Relaxed structures: GeSi4C5

The amount of B in GeSi4C5 was varied, by putting it in place of one Si atom (site 1 of 2) in cells of 20 and 10 atoms. In each cell the atoms and the lattice relaxed.

GeSi4C5 (Imm2), relaxed in PBE+D3 (GPAW):
{"group": "Imm2", "cell": {"a": 3.126, "b": 15.635, "c": 4.419}, "sites": [["C", "2a", 0, 0, 0.9787], ["C", "4d", 0, 0.2, 0.0038], ["C", "4d", 0, 0.3957, 0.0067], ["Ge", "2b", 0, 0.5, 0.7481], ["Si", "4d", 0, 0.1019, 0.7497], ["Si", "4d", 0, 0.2987, 0.7515]]}

GeSi4C5 (Imm2), relaxed in PBE+D3(BJ) (CP2K):
{"group": "Imm2", "cell": {"a": 3.106, "b": 15.537, "c": 4.392}, "sites": [["C", "2a", 0, 0, 0.9776], ["C", "4d", 0, 0.2, 0.0041], ["C", "4d", 0, 0.3954, 0.0069], ["Ge", "2b", 0, 0.5, 0.7477], ["Si", "4d", 0, 0.102, 0.7497], ["Si", "4d", 0, 0.2986, 0.7516]]}

B substituting for Si (site 1 of 2) in GeSi4C5 (Imm2), 12.5% B, relaxed in r2SCAN (VASP):
20
Lattice="-0.0024 3.0653 4.3657 0.0026 3.0623 -4.3636 -7.693 1.5309 -2.1774" pbc="T T T"
C -6.105 3.058 -4.35
C -3.079 3.062 -4.349
Si -6.173 4.594 -3.274
Si -3.063 4.596 -3.265
C -4.627 4.599 -2.181
C -1.599 1.623 -2.082
C -1.6 4.511 -2.087
Si -4.54 3.063 -1.082
B -1.561 3.054 -1.053
Si -4.598 6.127 -1.087
C -0.125 3.068 -0.158
C -6.081 3.068 0.01
C -2.961 3.066 -0.032
Ge -0.038 1.539 1.103
Si -6.118 4.595 1.092
Si -3.053 4.592 1.102
Ge -0.05 4.587 1.104
C -7.691 4.597 2.094
C -4.601 4.592 2.189
Si -1.574 3.065 3.278

B substituting for Si (site 1 of 2) in GeSi4C5 (Imm2), 12.5% B, relaxed in PBEsol (VASP):
20
Lattice="-0.0025 3.0695 4.3628 0.0021 3.0655 -4.36 -7.6824 1.5332 -2.1758" pbc="T T T"
C -6.103 3.063 -4.347
C -3.075 3.065 -4.343
Si -6.171 4.599 -3.269
Si -3.056 4.603 -3.263
C -4.621 4.604 -2.178
C -1.594 1.637 -2.07
C -1.595 4.502 -2.074
Si -4.53 3.067 -1.081
B -1.56 3.062 -1.066
Si -4.594 6.134 -1.086
C -0.134 3.071 -0.15
C -6.075 3.072 0.01
C -2.945 3.07 -0.033
Ge -0.041 1.542 1.095
Si -6.112 4.601 1.09
Si -3.045 4.597 1.1
Ge -0.054 4.592 1.097
C -7.681 4.603 2.1
C -4.592 4.599 2.189
Si -1.571 3.069 3.269

B substituting for Si (site 1 of 2) in GeSi4C5 (Imm2), 12.5% B, relaxed in PBE+D3 (GPAW):
20
Lattice="-0.0026 3.08 4.3844 0.0025 3.077 -4.3823 -7.7282 1.5385 -2.1866" pbc="T T T"
C -6.131 3.074 -4.368
C -3.092 3.076 -4.366
Si -6.204 4.616 -3.285
Si -3.076 4.62 -3.278
C -4.649 4.621 -2.19
C -1.611 1.641 -2.081
C -1.613 4.519 -2.084
Si -4.556 3.078 -1.085
B -1.571 3.074 -1.063
Si -4.618 6.156 -1.091
C -0.136 3.081 -0.167
C -6.104 3.083 0.011
C -2.964 3.081 -0.036
Ge -0.041 1.549 1.106
Si -6.145 4.617 1.097
Si -3.066 4.613 1.107
Ge -0.053 4.608 1.107
C -7.727 4.619 2.097
C -4.62 4.615 2.199
Si -1.583 3.08 3.287

B substituting for Si (site 1 of 2) in GeSi4C5 (Imm2), 12.5% B, relaxed in PBE+D3(BJ) (CP2K):
20
Lattice="-0.0025 3.06 4.3592 0.0025 3.0575 -4.3574 -7.6844 1.5287 -2.1743" pbc="T T T"
C -6.092 3.054 -4.342
C -3.076 3.057 -4.34
Si -6.164 4.587 -3.268
Si -3.062 4.59 -3.259
C -4.622 4.591 -2.176
C -1.606 1.626 -2.072
C -1.607 4.494 -2.075
Si -4.528 3.058 -1.078
B -1.565 3.054 -1.056
Si -4.591 6.117 -1.084
C -0.131 3.062 -0.172
C -6.065 3.063 0.012
C -2.951 3.061 -0.033
Ge -0.04 1.538 1.101
Si -6.106 4.588 1.09
Si -3.052 4.584 1.101
Ge -0.052 4.58 1.102
C -7.683 4.589 2.079
C -4.595 4.585 2.188
Si -1.577 3.06 3.27

B substituting for Si (site 1 of 2) in GeSi4C5 (Imm2), 25% B, relaxed in r2SCAN (VASP):
10
Lattice="0 -3.0406 0 -0.0052 0 4.2989 -7.6048 1.5203 2.1585" pbc="T T T"
Si -2.99 -1.52 1.087
Ge -0.083 -1.52 1.085
C -4.558 -1.52 2.141
C -1.581 -1.52 2.322
Si -4.494 0 3.225
B -1.55 0 3.269
C -0.132 0 4.143
C -6.03 0 4.297
C -2.925 0 4.266
Si -6.104 -1.52 5.367

B substituting for Si (site 1 of 2) in GeSi4C5 (Imm2), 25% B, relaxed in PBEsol (VASP):
10
Lattice="0 -3.0362 0 -0.006 0 4.2943 -7.6041 1.5181 2.1578" pbc="T T T"
Si -2.984 -1.518 1.088
Ge -0.088 -1.518 1.083
C -4.556 -1.518 2.137
C -1.578 -1.518 2.336
Si -4.491 0 3.226
B -1.553 0 3.256
C -0.142 0 4.137
C -6.034 0 4.289
C -2.914 0 4.258
Si -6.108 -1.518 5.366

B substituting for Si (site 1 of 2) in GeSi4C5 (Imm2), 25% B, relaxed in PBE+D3 (GPAW):
10
Lattice="0 -3.047 0 -0.0066 0 4.3224 -7.6371 1.5235 2.1729" pbc="T T T"
Si -3 -1.523 1.096
Ge -0.088 -1.523 1.093
C -4.576 -1.523 2.154
C -1.593 -1.523 2.352
Si -4.509 0 3.248
B -1.562 0 3.283
C -0.145 0 4.151
C -6.052 0 4.321
C -2.926 0 4.287
Si -6.132 -1.523 5.4

B substituting for Si (site 1 of 2) in GeSi4C5 (Imm2), 25% B, relaxed in PBE+D3(BJ) (CP2K):
10
Lattice="0 -3.0292 0 -0.0064 0 4.3003 -7.5951 1.5146 2.1615" pbc="T T T"
Si -2.987 -1.515 1.091
Ge -0.086 -1.515 1.089
C -4.552 -1.515 2.145
C -1.588 -1.515 2.335
Si -4.483 0 3.231
B -1.556 0 3.266
C -0.139 0 4.125
C -6.014 0 4.301
C -2.916 0 4.268
Si -6.092 -1.515 5.371
